Relaxed structures: MoB2

One point defect at a time was put into MoB2: B vacancy (site 1 of 2); Mo vacancy; H interstitial. The perfect cell has 24 atoms. Its lattice was held, and the atoms relaxed.

A neutral B vacancy (site 1 of 2) in MoB2 (R-3m), 24-atom cell, relaxed in PBEsol (VASP):
{"group": "R3m", "cell": {"a": 6.004, "c": 20.806}, "sites": [["B", "3a", 0, 0, 0.3278], ["B", "3a", 0, 0, 0.6662], ["B", "3a", 0, 0, 0.8174], ["B", "9b", 0, 0.5, 0.6672], ["B", "9b", 0.1677, 0.3353, 0.6673], ["B", "9b", 0.1683, 0.3366, 0.5152], ["B", "9b", 0.1753, 0.3505, 0.1512], ["Mo", "3a", 0, 0, 0.0781], ["Mo", "3a", 0, 0, 0.9243], ["Mo", "9b", 0.0044, 0.5022, 0.0756], ["Mo", "9b", 0.1727, 0.3453, 0.2584]]}

A neutral Mo vacancy in MoB2 (R-3m), 24-atom cell, relaxed in r2SCAN (VASP):
{"group": "R3m", "cell": {"a": 6.031, "c": 20.892}, "sites": [["B", "3a", 0, 0, 0.1684], ["B", "3a", 0, 0, 0.3221], ["B", "3a", 0, 0, 0.682], ["B", "3a", 0, 0, 0.8326], ["B", "9b", 0.0049, 0.5024, 0.1652], ["B", "9b", 0.1671, 0.3343, 0.0139], ["B", "9b", 0.1675, 0.3349, 0.6528], ["B", "9b", 0.1691, 0.3383, 0.1636], ["Mo", "3a", 0, 0, 0.5737], ["Mo", "9b", 0.0017, 0.5008, 0.5771], ["Mo", "9b", 0.1668, 0.3336, 0.7597]]}

A neutral H interstitial in MoB2 (R-3m), 24-atom cell, relaxed in PBEsol (VASP):
{"group": "R3m", "cell": {"a": 6.004, "c": 20.806}, "sites": [["B", "3a", 0, 0, 0.167], ["B", "3a", 0, 0, 0.3182], ["B", "3a", 0, 0, 0.6823], ["B", "3a", 0, 0, 0.8292], ["B", "9b", 0.0049, 0.5024, 0.3189], ["B", "9b", 0.1667, 0.3334, 0.1652], ["B", "9b", 0.1669, 0.3338, 0.5014], ["B", "9b", 0.1684, 0.3368, 0.0159], ["H", "3a", 0, 0, 0.9448], ["Mo", "3a", 0, 0, 0.4247], ["Mo", "3a", 0, 0, 0.5758], ["Mo", "9b", 0.1668, 0.3336, 0.9091], ["Mo", "9b", 0.1672, 0.3344, 0.7578]]}
